K2Ba2BiSb (P-4m2)

This crystal was built from KBaSb (F-43m) by making a 1 + 1 superlattice of Sb and Bi (001) planes.

The geometry is from r2SCAN (our DFT code, 500 eV cutoff) under symmetry constraints. Single-point runs followed with the hybrid HSE06 (PySCF). Values from PBEsol (our DFT code) and the machine-learned potential PET-MAD-S 1.6 follow a separate relaxation.

Computing times, on virtual CPUs of a shared AMD EPYC server
Method | k-points | One run
r2SCAN (our DFT code) | 5×5×3 | 47 s on 1 CPU
PBEsol (our DFT code) | 5×5×3 | 23 s on 1 CPU
r2SCAN+D4 (our DFT code) | 5×5×3 | 27 s on 1 CPU
TASK (GPAW) | 5×5×3 | not given
B1WC (VASP) | 3×3×2 | not given
HSE06 (PySCF) | 3×3×2 | not given
PET-MAD-S 1.6 | n/a | under 1 s on 1 CPU
One run is the wall time to compute the 6-atom cell from scratch, at fixed geometry with those k-points, plus any analysis of its bands, orbitals and charges, which differs between methods.

Spin-orbit coupling is left out of the properties listed below, though the crystal holds Bi and Sb.

data_K2Ba2BiSb
_symmetry_space_group_name_H-M 'P-4m2'
_symmetry_Int_Tables_number 115
_cell_length_a 5.875
_cell_length_b 5.875
_cell_length_c 8.311
_cell_angle_alpha 90
_cell_angle_beta 90
_cell_angle_gamma 90
loop_
_atom_site_label
_atom_site_fract_x
_atom_site_fract_y
_atom_site_fract_z
K1 0 0.5 0.2513
Bi1 0 0 0
Sb1 0.5 0.5 0.5
Ba1 0.5 0 0.2541

Property | r2SCAN | HSE06 | PBEsol | PET-MAD-S 1.6
Band gap (eV) | 1.30 | 1.43 | 0.90 | n/a
Formation energy (eV/atom) | −0.932 | n/a | −0.725 | −0.963
Volume per atom (Å³) | 47.81 | n/a | 45.93 | 47.62
Mean static permittivity | 9.2 | n/a | n/a | n/a
Bulk modulus (GPa) | n/a | n/a | 20 | 19
Harmonic-mean electron mass (m_e) | 0.236 | n/a | 0.208 | n/a

In r2SCAN the gap is nearly direct in this ordered cell; the valence edge is mainly Bi p. TASK in the program GPAW disagrees on the band gap, giving 2.45 eV.

At 0 K, r2SCAN finds no imaginary vibration at the zone centre.